Crystal record: Co4CuIn5 (P4/mmm)

Co4CuIn5 was built from Co4CuAl5 (P4/mmm) by replacing Al by In.

Structure relaxed by PBEsol in our DFT code. Also run on that structure: the hybrid HSE06 (our DFT code). Relaxed separately: the machine-learned potential PET-OMat-S.

Computing times, on virtual CPUs of a shared AMD EPYC server
Method | k-points | One run
PBEsol (our DFT code) | 11×11×2 | 87 s on 1 CPU
r2SCAN (VASP) | 11×11×2 | not given
MS-PBEl (VASP) | 11×11×2 | not given
HSE06 (our DFT code) | 10×10×2 | 2.9 min on 12 CPUs
PET-OMat-S | n/a | under 1 s on 1 CPU
PBEsol+DMFT (w2dynamics) | 12×12×2 | not given
One run is the wall time to compute the 10-atom cell from scratch, at fixed geometry with those k-points, plus any analysis of its bands, orbitals and charges, which differs between methods. DMFT's k-points and times are for primitive cells, which can have fewer atoms, and one run covers its bands and all the iterations of its loop.

HSE06 tends to make a metal's bands too wide and its moments too large, so a GGA is often nearer to measurement. Bulk Co4CuIn5 was computed with parallel spins. At its relaxed geometry under PBEsol, one antiparallel start ends within 15 meV per magnetic atom, so the true order is left open.

Property | Method and value
Formation energy (eV/atom) | PBEsol gives 0.103, PET-OMat-S gives 0.131
Spin moment per atom (μB) | PBEsol gives 0.15, HSE06 gives 0.53
Volume per atom (Å³) | PBEsol gives 14.89, PET-OMat-S gives 15.65
Bulk modulus (GPa) | PET-OMat-S gives 107

It has no band gap in PBEsol, and the states at the Fermi level are mainly Co d. It has none in HSE06 either. Dynamical mean-field theory (PBEsol+DMFT in w2dynamics; U = 7.3 eV and J = 0.88 eV on Co d) describes the paramagnet at 600 K. Such results depend on U and J. The paramagnet is a Fermi liquid. It has a mass enhancement of 1.7 and no large unscreened d moment.

At 0 K, PET-OMat-S finds no imaginary vibration in a supercell of 40 atoms. In PBEsol it is unstable against its elements.

The crystal is tetragonal (P4/mmm). Its primitive cell in JSON:
{"lattice_angstrom": [[3.0859, 0.0, 0.0], [0.0, 3.0859, 0.0], [0.0, 0.0, 15.6378]], "species": ["In", "In", "In", "In", "In", "Co", "Co", "Co", "Co", "Cu"], "fractional": [[0.5, 0.5, 0.5], [0.5, 0.5, 0.1076], [0.5, 0.5, 0.8924], [0.5, 0.5, 0.3041], [0.5, 0.5, 0.6959], [0.0, 0.0, 0.2058], [0.0, 0.0, 0.7942], [0.0, 0.0, 0.4024], [0.0, 0.0, 0.5976], [0.0, 0.0, 0.0]]}